Tetragonal Hg2SnSiAs4 from first principles

This crystal was derived from Hg2SnSiAs4 (I-4) by rearranging the Si and Hg atoms into a pattern of space group I-42m.

How was it computed?
r2SCAN: meta-GGA DFT (VASP), gave the structure
HSE06: hybrid DFT (VASP), at the r2SCAN geometry
PET-OMat-S: machine-learned potential, relaxed for itself
MVS: meta-GGA DFT (VASP), at the r2SCAN geometry

Computing times, on virtual CPUs of a shared Intel Xeon server
Method | k-points | One run
r2SCAN (VASP) | 7×7×7 | not given
r2SCAN (GPAW) | 7×7×7 | 3.7 min on 8 CPUs
SCAN (VASP) | 7×7×7 | not given
MVS (VASP) | 7×7×7 | not given
HSE06 (VASP) | 6×6×6 | not given
PET-OMat-S | n/a | under 1 s on 1 CPU
One run is the wall time to compute the 8-atom cell from scratch, at fixed geometry with those k-points, plus any analysis of its bands, orbitals and charges, which differs between methods. HSE06 (VASP) takes its exact exchange from every second k-point along each axis.

Spin-orbit coupling is left out of the properties listed below, though the crystal holds Hg. HSE06 tends to make a metal's bands too wide and its moments too large, so a GGA is often nearer to measurement. MVS is the meta-GGA “made very simple”, a forerunner of SCAN. The density of states is a broadened average over interpolated bands, and can be 20% or more from the value at the Fermi level itself.

What does the calculation predict?
Property | Method and value
Band gap (eV) | r2SCAN gives 0.00, HSE06 gives 0.00, MVS gives 0.16
Formation energy (eV/atom) | r2SCAN gives −0.001, PET-OMat-S gives 0.039
Volume per atom (Å³) | r2SCAN gives 26.31, PET-OMat-S gives 27.51
Bulk modulus (GPa) | PET-OMat-S gives 53
Density of states at E_F (states/eV per atom) | r2SCAN gives 0.09, HSE06 gives 0.02

It has no band gap in r2SCAN. It has none in HSE06 either.

What is known of its stability?
At 0 K, PET-OMat-S finds a vibration that is very soft or unstable.

Where are the atoms?
data_Hg2SnSiAs4
_symmetry_space_group_name_H-M 'I-42m'
_symmetry_Int_Tables_number 121
_cell_length_a 5.858
_cell_length_b 5.858
_cell_length_c 12.27
_cell_angle_alpha 90
_cell_angle_beta 90
_cell_angle_gamma 90
loop_
_atom_site_label
_atom_site_fract_x
_atom_site_fract_y
_atom_site_fract_z
Hg1 0 0.5 0.25
As1 0.2709 0.2709 0.3815
Sn1 0 0 0.5
Si1 0 0 0